Crystal record: PSe2S3F (P1)

This crystal was built from AsS5F (P1) by replacing 40% of the S by Se in an ordered pattern, then replacing As by P.

How was it computed?
Our DFT code relaxed the cell in rVV10, with our DFT code's soft PAW datasets, plane waves to 420 eV, Gaussian smearing of 0.02 eV. That geometry also served for G0W0@r2SCAN (VASP).

Computing times, on virtual CPUs of a shared AMD EPYC server
Method | k-points | One run
rVV10 (our DFT code) | 6×6×3 | 47 s on 1 CPU
HISS (our DFT code) | 3×4×2 | 51 s on 1 CPU
HSE06+D3(BJ) (our DFT code) | 4×4×2 | 82 s on 1 CPU
G0W0@r2SCAN (VASP) | 4×4×2 | not given
evGW0@r2SCAN (VASP) | 2×2×1 | not given
RPA@r2SCAN (VASP) | n/a | not given
One run is the wall time to compute the 7-atom cell from scratch, at fixed geometry with those k-points, plus any analysis of its bands, orbitals and charges, which differs between methods. Semilocal runs correct the energies, forces and stresses of HSE06+D3(BJ) (our DFT code) for a coarse k-mesh, and a single run's time leaves them out. The RPA's time for a cell covers about twenty starts of its program, on the primitive cell and several k-meshes, which count as one run.

The G0W0@r2SCAN gap is rough, as its basis and k-mesh aren't fully converged. The formation energy's elemental references include orthorhombic P and the S8 molecule. The geometry comes from the rVV10 functional, which tends to make lattice constants too large, by up to about 3%.

Where are the atoms?
data_PSe2S3F
_symmetry_space_group_name_H-M 'P1'
_symmetry_Int_Tables_number 1
_cell_length_a 4.412
_cell_length_b 4.743
_cell_length_c 8.549
_cell_angle_alpha 102.86
_cell_angle_beta 98.31
_cell_angle_gamma 96.03
loop_
_atom_site_label
_atom_site_fract_x
_atom_site_fract_y
_atom_site_fract_z
F1 0.149 0.5593 0.968
S1 0.7917 0.8713 0.2033
Se1 0.236 0.0577 0.66
S2 0.2724 0.6446 0.4717
S3 0.5538 0.4055 0.5937
Se2 0.4928 0.1869 0.1279
P1 0.0128 0.8772 0.9949

What is known of its stability?
At 0 K, rVV10 finds no imaginary vibration at the zone centre, though the machine-learned potential PET-MAD-S 1.6+D3(BJ) finds almost no stiffness against one strain. The RPA's numerical error is about 5 meV per atom in a crystal with a clear gap and 15 in one without, or at times three times that, so it doesn't resolve smaller differences. In RPA@r2SCAN (VASP), at the rVV10 geometry and so with some strain energy, this crystal's formation energy from the elements is −0.397 eV/atom.

What does the calculation predict?
Property | Method and value
Band gap (eV) | rVV10 gives 0.81, G0W0@r2SCAN gives 2.12
Formation energy (eV/atom) | rVV10 gives −0.418
Volume per atom (Å³) | rVV10 gives 24.41
Bulk modulus (GPa) | rVV10 gives 16

In rVV10 the gap is indirect; the valence edge is mainly S p and Se p; the conduction edge is mainly Se p and S p. The self-consistent evGW0@r2SCAN in the program VASP gives a band gap of 2.29 eV. BEEF-vdW in the program VASP disagrees on the volume per atom, giving 28.73 Å³. Local-orbital LDA in the program CP2K disagrees on the volume per atom, giving 21.15 Å³. r2SCAN+D3(BJ) in the program VASP has no result, as its relaxation didn't settle in 14 steps.